Orthorhombic MgCd2SnSe4 from first principles

MgCd2SnSe4 was derived from MgCd2SnO4 (Imm2; itself made from SnO by substitution) by replacing O by Se.

How was it computed?
Structure relaxed by r2SCAN+rVV10 in the program VASP. Also run on that structure: LDA (GPAW). Relaxed separately: rev-vdW-DF2 (VASP).

Computing times, on virtual CPUs of a shared Intel Xeon server
Method | k-points | One run
r2SCAN+rVV10 (VASP) | 7×7×7 | not given
rev-vdW-DF2 (VASP) | 7×7×7 | not given
LDA (GPAW) | 7×7×7 | 5.6 min on 6 CPUs
r2SCAN (GPAW) | 7×7×7 | 10 min on 8 CPUs
mBEEF (VASP) | 7×7×7 | not given
HSE06 (VASP) | 6×6×6 | not given
One run is the wall time to compute the 8-atom cell from scratch, at fixed geometry with those k-points, plus any analysis of its bands, orbitals and charges, which differs between methods. HSE06 (VASP) takes its exact exchange from every second k-point along each axis.

The cell's proportions changed by 26% as it relaxed. A machine-learned potential finds that this structure, once disturbed, distorts and gains at least 319 meV per atom. Optical values are for the mean permittivity over polarisations, from direct transitions, broadened by 0.1 eV or more, and lack excitons, local fields and phonons. They have a k-mesh of their own (10×10×10), which can leave them a few per cent off. Free electrons have Gaussian fillings of 0.2 eV here, and an assumed damping of 0.1 eV. In tests on known metals, the reflectance of orange or red light was typically 5 points off, but up to 30 in coloured ones such as copper and gold. In tests on known crystals, the index and extinction at 193 nm were typically 0.1 off, and at times 0.6. The density of states is a broadened average over interpolated bands, and can be 20% or more from the value at the Fermi level itself.

What does the calculation predict?
Property | r2SCAN+rVV10 | rev-vdW-DF2 | LDA
Formation energy (eV/atom) | −0.451 | −0.359 | n/a
Volume per atom (Å³) | 27.97 | 27.52 | n/a
Reflectance at 589 nm (%) | 32.1 | 38.6 | n/a
Refractive index at 589 nm | 3.38 | 3.66 | n/a
Extinction coefficient at 193 nm | 1.81 | 1.78 | n/a
Density of states at E_F (states/eV per atom) | 0.09 | 0.16 | 0.17

It has no band gap in r2SCAN+rVV10, and the states at the Fermi level are mainly Se p. Local-orbital vdW-DF in the program SIESTA disagrees on the volume per atom, giving 32.73 Å³.

Where are the atoms?
data_MgCd2SnSe4
_symmetry_space_group_name_H-M 'Imm2'
_symmetry_Int_Tables_number 44
_cell_length_a 7.371
_cell_length_b 7.375
_cell_length_c 8.232
_cell_angle_alpha 90
_cell_angle_beta 90
_cell_angle_gamma 90
loop_
_atom_site_label
_atom_site_fract_x
_atom_site_fract_y
_atom_site_fract_z
Se1 0.2412 0.2519 0.2615
Mg1 0 0 0.32
Cd1 0 0 0.836
Cd2 0.5 0 0.1937
Sn1 0 0.5 0.1043